Relaxed structures: Cu2ScGaO4

One point defect at a time was put into Cu2ScGaO4: Cu vacancy; H interstitial. The perfect cell has 32 atoms. Its lattice was held, and the atoms relaxed.

A neutral Cu vacancy in Cu2ScGaO4 (P-3m1), 32-atom cell, spin-polarized, relaxed in PBE (VASP):
{"group": "P3m1", "cell": {"a": 6.278, "c": 11.527}, "sites": [["Cu", "1c", "2/3", "1/3", 0.2452], ["Cu", "3d", 0.0041, 0.502, 0.7535], ["Cu", "3d", 0.1737, 0.3474, 0.2474], ["Ga", "1b", "1/3", "2/3", 0.0016], ["Ga", "3d", 0.3266, 0.1633, 0.9971], ["O", "1a", 0, 0, 0.5839], ["O", "1a", 0, 0, 0.9214], ["O", "1c", "2/3", "1/3", 0.0833], ["O", "1c", "2/3", "1/3", 0.405], ["O", "3d", 0.0018, 0.5009, 0.9139], ["O", "3d", 0.1694, 0.3387, 0.4063], ["O", "3d", 0.1702, 0.3405, 0.0873], ["O", "3d", 0.5002, 0.0005, 0.5944], ["Sc", "1b", "1/3", "2/3", 0.5017], ["Sc", "3d", 0.3283, 0.1641, 0.5018]]}

A neutral H interstitial in Cu2ScGaO4 (P-3m1), 32-atom cell, relaxed in PBE (VASP):
{"group": "P3m1", "cell": {"a": 6.278, "c": 11.527}, "sites": [["Cu", "1a", 0, 0, 0.7511], ["Cu", "1c", "2/3", "1/3", 0.2449], ["Cu", "3d", 0.1591, 0.3182, 0.2446], ["Cu", "3d", 0.5016, 0.0033, 0.7505], ["Ga", "1b", "1/3", "2/3", 0.9963], ["Ga", "3d", 0.3337, 0.1668, 0.9967], ["H", "1a", 0, 0, 0.2401], ["O", "1a", 0, 0, 0.5911], ["O", "1a", 0, 0, 0.9128], ["O", "1c", "2/3", "1/3", 0.0836], ["O", "1c", "2/3", "1/3", 0.4047], ["O", "3d", 0.1669, 0.3338, 0.4066], ["O", "3d", 0.1686, 0.3372, 0.0811], ["O", "3d", 0.5, 0.0001, 0.5907], ["O", "3d", 0.501, 0.0021, 0.9119], ["Sc", "1b", "1/3", "2/3", 0.497], ["Sc", "3d", 0.3334, 0.1667, 0.4993]]}
